Computed properties of TaWC (P3m1)

TaWC was built from HfWC (P3m1; itself made from Nb2C by substitution) by replacing Hf by Ta.

The geometry is from PBEsol (our DFT code, 420 eV cutoff) under symmetry constraints. Values from the machine-learned potential PET-OMAD-S and PBE (VASP) follow a separate relaxation.

Computing times, on virtual CPUs of a shared Intel Xeon (Granite Rapids) server
Method | k-points | One run
PBEsol (our DFT code) | 15×15×8 | 31 s on 1 CPU
PBE (VASP) | 15×15×8 | not given
r2SCAN (VASP) | 15×15×8 | not given
PET-OMAD-S | n/a | under 1 s on 1 CPU
One run is the wall time to compute the 3-atom cell from scratch, at fixed geometry with those k-points, plus any analysis of its bands, orbitals and charges, which differs between methods.

The density of states is a broadened average over interpolated bands, and can be 20% or more from the value at the Fermi level itself. The formation energy's elemental references include diamond-cubic C. The Fermi velocity is from interpolated bands, which at times puts it 10 to 20% too low.

The crystal is trigonal (P3m1). Its primitive cell in POSCAR format:
TaWC
1.0
3.0734 0 0
-1.5367 2.6616 0
0 0 4.7387
C Ta W
1 1 1
Direct
0 0 0.0057
0.6667 0.3333 0.7445
0.3333 0.6667 0.2498

Property | PBEsol | PET-OMAD-S | PBE
Formation energy (eV/atom) | −0.395 | −0.374 | −0.366
Volume per atom (Å³) | 12.92 | 12.92 | 13.27
Bulk modulus (GPa) | 301 | 274 | n/a
Density of states at E_F (states/eV per atom) | 0.33 | n/a | 0.34
Shear modulus (GPa) | 172 | 120 | n/a
Debye temperature from elasticity (K) | 460 | 387 | n/a
Highest phonon at Γ (cm⁻¹) | 682 | 669 | n/a
Mean Fermi velocity (10⁵ m/s) | 6.7 | n/a | 6.5

It has no band gap in PBEsol, and the states at the Fermi level are mainly W d and Ta d.

At 0 K, PBEsol finds no imaginary vibration at the zone centre.